VMoCo2Si2 (Fmm2)

VMoCo2Si2 was derived from VCoSi (F-43m; itself made from CoSi2 by substitution) by replacing 50% of the V by Mo in an ordered pattern, then rearranging the Si and Mo atoms into a pattern of space group Fmm2.

How was it computed?
PBE: plane-wave DFT (GPAW), gave the structure
PET-OMat-S: machine-learned potential, relaxed for itself

Computing times, on virtual CPUs of a shared server
Method | k-points | One run
PBE (GPAW) | 6×6×6 | 6.7 min on 8 CPUs
PET-OMat-S | n/a | under 1 s on 1 CPU
One run is the wall time to compute the 12-atom cell from scratch, at fixed geometry with those k-points, plus any analysis of its bands, orbitals and charges, which differs between methods.

The density of states is a broadened average over interpolated bands, and can be 20% or more from the value at the Fermi level itself. The spins were started parallel, and another order may lie lower.

Where are the atoms?
data_VMoCo2Si2
_symmetry_space_group_name_H-M 'Fmm2'
_symmetry_Int_Tables_number 42
_cell_length_a 7.76
_cell_length_b 7.892
_cell_length_c 11.02
_cell_angle_alpha 90
_cell_angle_beta 90
_cell_angle_gamma 90
loop_
_atom_site_label
_atom_site_fract_x
_atom_site_fract_y
_atom_site_fract_z
Si1 0 0 0.1222
Mo1 0 0 0.6254
Si2 0.25 0.25 0.3753
Si3 0 0 0.8749
Mo2 0 0 0.3754
V1 0.25 0.25 0.1255
Co1 0.2498 0 0.2502
Co2 0 0.2571 0.5

What does the calculation predict?
Property | Method and value
Formation energy (eV/atom) | PBE gives −0.157, PET-OMat-S gives −0.157
Spin moment per atom (μB) | PBE gives 0.05
Volume per atom (Å³) | PBE gives 14.06, PET-OMat-S gives 13.93
Density of states within 0.4 eV of E_F (states/eV per atom) | PBE gives 0.64

It has no band gap in PBE, and the states at the Fermi level are mainly Co d, Mo d and V d.

What is known of its stability?
At 0 K, PET-OMat-S finds it unstable against strain. In PBE another ordering, of space group P-4m2, lies 229 meV/atom lower.